Crystal record: Pb2Ti2N3F3 (Pmmm)

This crystal was derived from Pb2Zr2N3Cl3 (Pmm2; itself made from PbTiO3 by substitution) by replacing Cl by F, then replacing Zr by Ti.

How was it computed?
The geometry is from PBE (420 eV cutoff) under symmetry constraints. Values from the machine-learned potential SevenNet-l3i5 and r2SCAN follow a separate relaxation.

Computing times, on virtual CPUs of a shared Intel Xeon (Granite Rapids) server
Method | k-points | One run
PBE | 6×3×6 | 40 s on 1 CPU
r2SCAN | 6×3×6 | 24 s on 1 CPU
SevenNet-l3i5 | n/a | under 1 s on 1 CPU
One run is the wall time to compute the 10-atom cell from scratch, at fixed geometry with those k-points, plus any analysis of its bands, orbitals and charges, which differs between methods.

A machine-learned potential finds that this structure, once disturbed, distorts and gains at least 113 meV per atom. Spin-orbit coupling is left out of the properties listed below, though the crystal holds Pb.

Where are the atoms?
The crystal is orthorhombic, Pmmm (No. 47), with a = 3.977 Å, b = 4.003 Å, c = 8.460 Å. Its sites are N 2t (1/2, 1/2, 0.238), 1g (0, 1/2, 1/2); F 1e (0, 1/2, 0), 2q (0, 0, 0.235); Ti 2r (0, 1/2, 0.275); Pb 1b (1/2, 0, 0), 1d (1/2, 0, 1/2).

What does the calculation predict?
Band gap (eV): PBE gives 0.00, r2SCAN gives 0.21
Formation energy (eV/atom): PBE gives −1.388, SevenNet-l3i5 gives −1.448, r2SCAN gives −1.625
Volume per atom (Å³): PBE gives 13.47, SevenNet-l3i5 gives 13.35, r2SCAN gives 13.08
Highest TO phonon at Γ (cm⁻¹): PBE gives 771, SevenNet-l3i5 gives 769

It has no band gap in PBE.

What is known of its stability?
At 0 K, PBE finds it unstable, with imaginary vibration at the zone centre (down to 295i cm⁻¹).